Relaxed structures: Na2Ga2O2SSe

In Na2Ga2O2SSe, one Na atom in 8 (4-fold site) was replaced by Li, Sr or Pb. All runs used one cell of 32 atoms, in which the atoms and the lattice relaxed.

Na2Ga2O2SSe (Pm), relaxed in PBEsol:
{"group": "Pm", "cell": {"a": 5.646, "b": 3.725, "c": 7.263, "beta": 90.03}, "sites": [["Ga", "1b", 0.4212, 0.5, 0.8373], ["Ga", "1b", 0.9208, 0.5, 0.6021], ["Na", "1a", 0.5114, 0, 0.4286], ["Na", "1a", 0.9983, 0, 0.9977], ["O", "1b", 0.0904, 0.5, 0.8182], ["O", "1b", 0.5912, 0.5, 0.6208], ["S", "1a", 0.5083, 0, 0.0126], ["Se", "1a", 0.0186, 0, 0.4073]]}

Na2Ga2O2SSe (Pm), relaxed in r2SCAN+rVV10:
{"group": "Pm", "cell": {"a": 5.627, "b": 3.716, "c": 7.196, "beta": 90.12}, "sites": [["Ga", "1b", 0.4192, 0.5, 0.8371], ["Ga", "1b", 0.9182, 0.5, 0.6025], ["Na", "1a", 0.0008, 0, 0.0008], ["Na", "1a", 0.5131, 0, 0.4245], ["O", "1b", 0.0887, 0.5, 0.8195], ["O", "1b", 0.5889, 0.5, 0.6195], ["S", "1a", 0.5109, 0, 0.0123], ["Se", "1a", 0.0204, 0, 0.4084]]}

Na2Ga2O2SSe (Pm), relaxed in HISS:
{"group": "Pm", "cell": {"a": 5.64, "b": 3.724, "c": 7.249, "beta": 90.05}, "sites": [["Ga", "1b", 0.4199, 0.5, 0.8372], ["Ga", "1b", 0.9193, 0.5, 0.6021], ["Na", "1a", 0.5106, 0, 0.4291], ["Na", "1a", 0.999, 0, 0.9976], ["O", "1b", 0.0932, 0.5, 0.8138], ["O", "1b", 0.594, 0.5, 0.6251], ["S", "1a", 0.5075, 0, 0.0093], ["Se", "1a", 0.0169, 0, 0.4103]]}

Li substituting for Na (4-fold site) in Na2Ga2O2SSe (Pm), 1 in 8, relaxed in r2SCAN:
32
Lattice="-5.5751 0 -7.3015 5.6152 0 -7.2934 5.5951 -7.4345 0.004" pbc="T T T"
Se 0.327 0 -11.566
Na 2.88 -3.65 -11.495
Ga 5.188 -5.584 -10.211
Ga -0.407 -1.851 -10.215
O 3.332 -5.585 -10.113
O 3.299 -1.737 -10.054
O 0.516 -5.591 -8.661
O 6.103 -5.568 -8.621
O 0.508 -1.866 -8.625
Ga 2.38 -5.603 -8.538
Ga 7.958 -5.581 -8.463
Ga 2.363 -1.853 -8.467
Ga -3.215 -1.831 -8.542
S -2.711 -3.702 -7.27
Na 0.034 -3.736 -7.316
S 2.884 -3.733 -7.266
Na 5.629 -3.699 -7.312
Na -5.555 0 -7.284
S -2.727 0 -7.26
Na -0.003 0 -7.312
S 2.862 0 -7.18
Se 0.041 0 -4.368
Se 0.093 -3.705 -4.321
Se 5.688 -3.73 -4.317
Na 2.86 -3.785 -4.198
Na 2.888 0 -4.228
Li -2.684 0 -3.642
Ga 5.141 -5.601 -2.921
Ga -0.454 -1.833 -2.925
O 3.279 -5.698 -2.757
O 3.312 -1.85 -2.816
O 0.496 -1.844 -1.363

Li substituting for Na (4-fold site) in Na2Ga2O2SSe (Pm), 1 in 8, relaxed in PBEsol:
32
Lattice="-5.5754 0 -7.3141 5.6073 0 -7.2997 5.5914 -7.4154 0.0072" pbc="T T T"
Se 0.336 0 -11.592
Na 2.865 -3.638 -11.493
Ga 5.19 -5.571 -10.227
Ga -0.401 -1.845 -10.234
O 3.327 -5.571 -10.128
O 3.294 -1.73 -10.07
O 0.513 -5.578 -8.67
O 6.095 -5.552 -8.626
O 0.503 -1.863 -8.633
Ga 2.383 -5.59 -8.542
Ga 7.955 -5.567 -8.466
Ga -3.208 -1.825 -8.55
Ga 2.364 -1.849 -8.473
S -2.72 -3.691 -7.264
Na 0.018 -3.728 -7.337
S 2.871 -3.724 -7.257
Na 5.609 -3.687 -7.33
Na -5.569 0 -7.306
Na -0.02 0 -7.336
S -2.739 0 -7.248
S 2.849 0 -7.175
Se 0.033 0 -4.393
Se 0.087 -3.695 -4.344
Se 5.678 -3.72 -4.337
Na 2.849 -3.777 -4.186
Na 2.878 0 -4.224
Li -2.681 0 -3.637
Ga 5.147 -5.588 -2.927
Ga -0.444 -1.828 -2.934
O 3.278 -5.685 -2.763
O 3.312 -1.844 -2.821
O 0.497 -1.838 -1.363

Li substituting for Na (4-fold site) in Na2Ga2O2SSe (Pm), 1 in 8, relaxed in r2SCAN+rVV10:
32
Lattice="-5.5565 0 -7.2331 5.5974 0 -7.2259 5.5769 -7.401 0.0036" pbc="T T T"
Na 0.06 0 -14.427
Se 0.332 0 -11.469
Na 2.878 -3.635 -11.408
Ga 5.167 -5.559 -10.119
Ga -0.41 -1.842 -10.122
O 3.313 -5.561 -10.027
O 3.281 -1.73 -9.978
O 0.508 -5.567 -8.564
O 6.077 -5.543 -8.529
O 0.5 -1.858 -8.532
Ga -3.207 -1.822 -8.453
Ga 2.37 -5.579 -8.449
Ga 7.931 -5.557 -8.385
Ga 2.354 -1.844 -8.388
S -2.694 -3.687 -7.187
Na 0.037 -3.719 -7.236
S 2.883 -3.714 -7.184
Na 5.614 -3.682 -7.232
S -2.713 0 -7.164
Na -0.001 0 -7.235
S 2.862 0 -7.103
Se 0.104 -3.688 -4.289
Se 5.681 -3.713 -4.286
Se 0.054 0 -4.337
Na 2.858 -3.766 -4.178
Na 2.883 0 -4.202
Li -2.675 0 -3.652
Ga 5.122 -5.576 -2.895
Ga -0.455 -1.825 -2.899
O 3.292 -1.84 -2.798
O 3.261 -5.671 -2.749
O 0.487 -1.834 -1.335

Li substituting for Na (4-fold site) in Na2Ga2O2SSe (Pm), 1 in 8, relaxed in HSE06:
32
Lattice="-5.586 0 -7.3558 5.6265 0 -7.3479 5.6063 -7.4592 0.0039" pbc="T T T"
Na 2.874 -3.661 -11.562
Se 0.329 0 -11.646
Ga 5.204 -5.603 -10.287
Ga -0.402 -1.856 -10.291
O 3.351 -5.604 -10.176
O 3.317 -1.734 -10.11
O 0.528 -5.608 -8.745
O 6.126 -5.587 -8.702
O 0.52 -1.873 -8.705
Ga 2.389 -5.621 -8.608
Ga -3.217 -1.838 -8.612
Ga 7.977 -5.601 -8.525
Ga 2.371 -1.858 -8.529
Na 0.029 -3.748 -7.388
Na 5.635 -3.711 -7.384
Na -5.569 0 -7.354
Na -0.011 0 -7.378
S -2.722 -3.713 -7.334
S 2.884 -3.746 -7.33
S -2.74 0 -7.329
S 2.86 0 -7.236
Se 0.079 -3.717 -4.351
Se 0.03 0 -4.399
Se 5.685 -3.743 -4.347
Na 2.854 -3.798 -4.21
Na 2.887 0 -4.244
Li -2.688 0 -3.619
Ga 5.154 -5.622 -2.944
Ga -0.452 -1.838 -2.948
O 3.297 -5.725 -2.758
O 3.331 -1.855 -2.824
O 0.508 -1.851 -1.393

Li substituting for Na (4-fold site) in Na2Ga2O2SSe (Pm), 1 in 8, relaxed in HISS:
32
Lattice="-5.5671 0 -7.3032 5.6073 0 -7.2954 5.5872 -7.4137 0.0039" pbc="T T T"
Se 0.323 0 -11.56
Na 2.861 -3.641 -11.487
Ga 5.184 -5.569 -10.218
Ga -0.403 -1.845 -10.222
O 3.347 -5.572 -10.088
O 3.313 -1.727 -10.026
O 0.534 -5.574 -8.694
O 6.113 -5.552 -8.651
O 0.526 -1.861 -8.655
Ga 2.379 -5.587 -8.539
Ga 7.948 -5.567 -8.459
Ga -3.209 -1.827 -8.543
Ga 2.361 -1.847 -8.463
S -2.715 -3.691 -7.283
Na 0.027 -3.725 -7.333
S 2.872 -3.723 -7.279
Na 5.614 -3.688 -7.329
Na -5.553 0 -7.3
S -2.733 0 -7.275
Na -0.014 0 -7.324
S 2.847 0 -7.187
Se 0.03 0 -4.364
Se 0.076 -3.694 -4.317
Se 5.664 -3.719 -4.313
Na 2.841 -3.773 -4.188
Na 2.874 0 -4.215
Li -2.683 0 -3.605
Ga 5.134 -5.587 -2.927
Ga -0.453 -1.827 -2.931
O 3.326 -1.842 -2.789
O 3.293 -5.687 -2.727
O 0.513 -1.84 -1.395

Sr substituting for Na (4-fold site) in Na2Ga2O2SSe (Pm), 1 in 8, relaxed in r2SCAN:
32
Lattice="-5.7069 0 -7.2648 5.7115 0 -7.2292 5.7092 -7.6742 0.0178" pbc="T T T"
S 2.918 -3.85 -14.413
Se -0.062 0 -11.548
Na 2.941 -3.921 -11.385
Ga 5.23 -5.741 -10.09
Ga -0.479 -1.933 -10.108
O 3.372 -5.742 -9.963
O 3.389 -1.909 -10.004
O 6.245 -5.767 -8.559
O 0.536 -1.907 -8.577
O 0.527 -5.733 -8.546
Ga 2.395 -5.714 -8.399
Ga 8.115 -5.745 -8.383
Ga -3.314 -1.961 -8.417
Ga 2.406 -1.929 -8.4
Na 0.014 -3.819 -7.26
Na 0.044 0 -7.289
Na 5.724 -3.855 -7.242
S 2.916 -3.824 -7.166
S -2.793 0 -7.236
S 2.91 0 -7.204
Se 0.117 -3.861 -4.262
Se 5.826 -3.814 -4.244
Sr -2.828 0 -4.246
Se 0.151 0 -4.233
Na 2.938 -3.753 -4.138
Na 2.891 0 -4.058
Ga 5.282 -5.708 -2.85
Ga -0.427 -1.966 -2.868
O 3.386 -5.765 -2.757
O 3.37 -1.932 -2.716
O 0.525 -1.942 -1.299
Na -0.017 0 -0.082

Sr substituting for Na (4-fold site) in Na2Ga2O2SSe (Pm), 1 in 8, relaxed in PBEsol:
32
Lattice="-5.6984 0 -7.2696 5.7113 0 -7.2404 5.7049 -7.6373 0.0146" pbc="T T T"
S 2.924 -3.833 -14.419
Se -0.047 0 -11.574
Na 2.936 -3.901 -11.39
Ga 5.242 -5.715 -10.108
Ga -0.463 -1.922 -10.122
O 3.377 -5.721 -9.98
O 3.389 -1.889 -10.027
O 0.532 -5.71 -8.553
O 6.245 -5.739 -8.564
O 0.541 -1.899 -8.578
Ga 2.407 -5.69 -8.406
Ga 8.121 -5.721 -8.395
Ga -3.298 -1.947 -8.421
Ga 2.417 -1.916 -8.41
Na 0.01 -3.802 -7.277
Na 5.715 -3.835 -7.263
Na 0.036 0 -7.302
S 2.918 -3.805 -7.164
S -2.789 0 -7.214
S 2.911 0 -7.193
Se 0.113 -3.841 -4.283
Se 5.818 -3.796 -4.268
Se 0.145 0 -4.263
Sr -2.822 0 -4.235
Na 2.929 -3.736 -4.135
Na 2.887 0 -4.06
Ga 5.288 -5.685 -2.864
Ga -0.417 -1.952 -2.879
O 3.383 -5.748 -2.772
O 3.371 -1.916 -2.725
O 0.526 -1.927 -1.298
Na -0.024 0 -0.082

Sr substituting for Na (4-fold site) in Na2Ga2O2SSe (Pm), 1 in 8, relaxed in r2SCAN+rVV10:
32
Lattice="-5.6883 0 -7.2156 5.6937 0 -7.1807 5.691 -7.6298 0.0174" pbc="T T T"
S 2.918 -3.824 -14.301
Se -0.062 0 -11.484
Na 2.939 -3.894 -11.325
Ga 5.211 -5.709 -10.024
Ga -0.48 -1.921 -10.041
O 3.353 -5.706 -9.911
O 3.372 -1.907 -9.943
O 0.519 -5.697 -8.476
O 6.219 -5.734 -8.49
O 0.528 -1.896 -8.507
Ga -3.306 -1.95 -8.362
Ga 2.385 -5.679 -8.345
Ga 8.087 -5.709 -8.321
Ga 2.396 -1.921 -8.338
Na 0.014 -3.795 -7.2
Na 5.705 -3.835 -7.183
S -2.77 0 -7.189
Na 0.047 0 -7.226
S 2.915 -3.806 -7.103
S 2.909 0 -7.142
Se 0.13 -3.84 -4.242
Se 5.821 -3.79 -4.224
Sr -2.822 0 -4.222
Se 0.153 0 -4.21
Na 2.937 -3.735 -4.127
Na 2.881 0 -4.056
Ga 5.263 -5.672 -2.831
Ga -0.428 -1.958 -2.849
O 3.369 -5.723 -2.745
O 3.351 -1.924 -2.713
O 0.516 -1.932 -1.278
Na -0.014 0 -0.073

Pb substituting for Na (4-fold site) in Na2Ga2O2SSe (Pm), 1 in 8, spin-polarized, relaxed in r2SCAN:
32
Lattice="-5.6696 0 -7.4612 5.7065 0 -7.4498 5.6881 -7.4491 0.0057" pbc="T T T"
S 2.904 -3.725 -14.793
Se -0.019 0 -11.823
Na 2.954 -3.598 -11.723
Ga 5.254 -5.532 -10.388
Ga -0.434 -1.917 -10.394
O 3.395 -5.483 -10.272
O 3.433 -1.9 -10.132
O 6.233 -5.578 -8.831
O 0.553 -5.549 -8.81
O 0.545 -1.871 -8.837
Ga 2.411 -5.487 -8.724
Ga 8.097 -5.59 -8.616
Ga 2.409 -1.859 -8.622
S -2.709 0 -7.633
Na 0.059 0 -7.496
Na 0.003 -3.715 -7.439
Na 5.691 -3.734 -7.433
S 2.886 -3.725 -7.337
S 2.878 0 -7.332
Pb -2.834 0 -4.819
Se 0.135 -3.702 -4.371
Se 5.823 -3.747 -4.366
Na 2.936 -3.851 -4.267
Se 0.159 0 -4.294
Na 2.894 0 -4.14
Ga 5.243 -5.565 -2.902
Ga -0.445 -1.884 -2.908
O 3.377 -1.966 -2.817
O 3.415 -5.549 -2.677
O 0.535 -1.9 -1.355
Ga 2.393 -1.962 -1.269
Na -0.012 0 -0.078

Pb substituting for Na (4-fold site) in Na2Ga2O2SSe (Pm), 1 in 8, spin-polarized, relaxed in PBEsol:
32
Lattice="-5.6692 0 -7.4312 5.702 0 -7.4167 5.6856 -7.4305 0.0073" pbc="T T T"
S 2.9 -3.717 -14.724
Se 0.001 0 -11.789
Na 2.946 -3.603 -11.67
Ga -0.429 -1.907 -10.352
Ga 5.257 -5.524 -10.344
O 3.39 -5.483 -10.236
O 3.418 -1.855 -10.124
O 6.226 -5.568 -8.778
O 0.544 -5.543 -8.769
O 0.54 -1.862 -8.785
Ga 2.41 -5.487 -8.678
Ga 8.097 -5.582 -8.577
Ga 2.411 -1.848 -8.585
S -2.726 0 -7.547
Na 0.04 0 -7.456
Na -0.008 -3.706 -7.415
Na 5.678 -3.724 -7.408
S 2.883 -3.714 -7.301
S 2.872 0 -7.278
Pb -2.817 0 -4.726
Se 0.133 -3.695 -4.371
Se 5.819 -3.735 -4.364
Se 0.171 0 -4.312
Na 2.93 -3.828 -4.246
Na 2.902 0 -4.131
Ga 5.248 -5.557 -2.904
Ga -0.438 -1.873 -2.911
O 3.374 -1.948 -2.813
O 3.402 -5.575 -2.7
O 0.528 -1.887 -1.345
Ga 2.394 -1.944 -1.254
Na -0.021 0 -0.067

Pb substituting for Na (4-fold site) in Na2Ga2O2SSe (Pm), 1 in 8, spin-polarized, relaxed in r2SCAN+rVV10:
32
Lattice="-5.6502 0 -7.3845 5.6901 0 -7.3756 5.6702 -7.4089 0.0045" pbc="T T T"
S 2.906 -3.702 -14.628
Se -0.014 0 -11.719
Na 2.955 -3.578 -11.63
Ga 5.235 -5.502 -10.287
Ga -0.436 -1.907 -10.291
O 3.377 -5.446 -10.192
O 3.415 -1.885 -10.04
O 6.207 -5.551 -8.729
O 0.545 -5.519 -8.707
O 0.537 -1.858 -8.733
Ga 2.401 -5.456 -8.641
Ga 8.07 -5.56 -8.521
Ga 2.399 -1.849 -8.526
S -2.681 0 -7.564
Na 0.065 0 -7.388
Na 0.004 -3.694 -7.346
Na 5.674 -3.715 -7.341
S 2.886 -3.707 -7.248
S 2.879 0 -7.235
Pb -2.824 0 -4.76
Se 0.149 -3.681 -4.339
Se 5.819 -3.728 -4.335
Se 0.169 0 -4.265
Na 2.936 -3.831 -4.25
Na 2.89 0 -4.132
Ga 5.223 -5.535 -2.876
Ga -0.447 -1.874 -2.881
O 3.357 -1.963 -2.812
O 3.395 -5.524 -2.66
Ga 2.381 -1.953 -1.261
O 0.525 -1.89 -1.327
Na -0.006 0 -0.054

Pb substituting for Na (4-fold site) in Na2Ga2O2SSe (Pm), 1 in 8, spin-polarized, relaxed in HSE06:
32
Lattice="-5.6807 0 -7.5277 5.7116 0 -7.5116 5.6962 -7.4803 0.0081" pbc="T T T"
S 2.893 -3.742 -14.93
Se -0.026 0 -11.916
Na 2.945 -3.62 -11.787
Ga 5.264 -5.557 -10.475
Ga -0.432 -1.923 -10.483
O 3.41 -5.518 -10.331
O 3.446 -1.922 -10.204
O 0.562 -5.576 -8.906
O 6.248 -5.599 -8.923
O 0.552 -1.881 -8.931
Ga 2.416 -5.512 -8.791
Ga 8.108 -5.612 -8.695
Ga 2.412 -1.869 -8.703
S -2.731 0 -7.685
Na 0.051 0 -7.595
Na -0.007 -3.733 -7.523
Na 5.689 -3.747 -7.515
S 2.877 -3.738 -7.41
S 2.871 0 -7.417
Pb -2.839 0 -4.876
Se 5.818 -3.761 -4.396
Se 0.122 -3.719 -4.404
Na 2.93 -3.861 -4.268
Se 0.146 0 -4.325
Na 2.89 0 -4.135
Ga 5.254 -5.587 -2.925
Ga -0.442 -1.893 -2.933
O 3.394 -1.962 -2.811
O 3.431 -5.558 -2.684
O 0.547 -1.904 -1.386
Ga 2.4 -1.969 -1.271
Na -0.023 0 -0.103

Pb substituting for Na (4-fold site) in Na2Ga2O2SSe (Pm), 1 in 8, spin-polarized, relaxed in HISS:
32
Lattice="-5.6614 0 -7.4801 5.6905 0 -7.4627 5.6759 -7.4337 0.0087" pbc="T T T"
S 2.876 -3.718 -14.832
Se -0.035 0 -11.84
Na 2.933 -3.596 -11.712
Ga 5.244 -5.524 -10.413
Ga -0.432 -1.91 -10.422
O 3.404 -5.483 -10.252
O 3.445 -1.917 -10.119
O 6.233 -5.565 -8.88
O 0.567 -5.541 -8.86
O 0.557 -1.868 -8.888
Ga 2.406 -5.477 -8.73
Ga 8.077 -5.575 -8.632
Ga 2.401 -1.858 -8.641
S -2.723 0 -7.64
Na -0.011 -3.709 -7.474
Na 5.664 -3.724 -7.466
Na 0.049 0 -7.545
S 2.862 -3.716 -7.36
S 2.856 0 -7.37
Pb -2.84 0 -4.851
Se 0.121 -3.696 -4.373
Se 5.797 -3.737 -4.364
Se 0.133 0 -4.295
Na 2.919 -3.838 -4.24
Na 2.871 0 -4.117
Ga 5.234 -5.551 -2.908
Ga -0.442 -1.883 -2.917
O 3.39 -1.951 -2.78
O 3.431 -5.517 -2.648
O 0.553 -1.893 -1.389
Ga 2.392 -1.957 -1.258
Na -0.028 0 -0.107
